Orthorhombic IrPtNi2Si5 from first principles

IrPtNi2Si5 was built from CoPtNi2Si5 (Imm2; itself made from NiSi2 by substitution) by replacing Co by Ir.

Structure relaxed by PBEsol in the program VASP. Relaxed separately: the machine-learned potential SevenNet-l3i5 and r2SCAN (VASP).

Computing times, on virtual CPUs of a shared AMD EPYC server
Method | k-points | One run
PBEsol (VASP) | 9×9×9 | 3.1 min on 2 CPUs
r2SCAN (VASP) | 9×9×9 | 2.3 min on 12 CPUs
SevenNet-l3i5 | n/a | under 1 s on 1 CPU
One run is the wall time to compute the 9-atom cell from scratch, at fixed geometry with those k-points, plus any analysis of its bands, orbitals and charges, which differs between methods.

A machine-learned potential finds that this structure, once disturbed, distorts and gains at least 36 meV per atom. The properties listed below are for a state with no moment on Ni. The density of states is a broadened average over interpolated bands, and can be 20% or more from the value at the Fermi level itself.

data_IrPtNi2Si5
_symmetry_space_group_name_H-M 'Imm2'
_symmetry_Int_Tables_number 44
_cell_length_a 3.73
_cell_length_b 3.796
_cell_length_c 17.856
_cell_angle_alpha 90
_cell_angle_beta 90
_cell_angle_gamma 90
loop_
_atom_site_label
_atom_site_fract_x
_atom_site_fract_y
_atom_site_fract_z
Si1 0 0.5 0.4241
Si2 0 0.5 0.2382
Si3 0.5 0 0.2383
Si4 0.5 0 0.0901
Si5 0 0.5 0.0833
Ir1 0 0 0.3176
Ni1 0 0 0.0185
Ni2 0 0 0.6619
Pt1 0.5 0 0.428

At 0 K, SevenNet-l3i5 finds it unstable against strain.

Method | Formation energy (eV/atom) | Volume per atom (Å³) | Density of states at E_F (states/eV per atom)
PBEsol | −0.448 | 14.04 | 0.36
SevenNet-l3i5 | −0.427 | 14.60 | n/a
r2SCAN | −0.396 | 14.12 | 0.34

It has no band gap in PBEsol.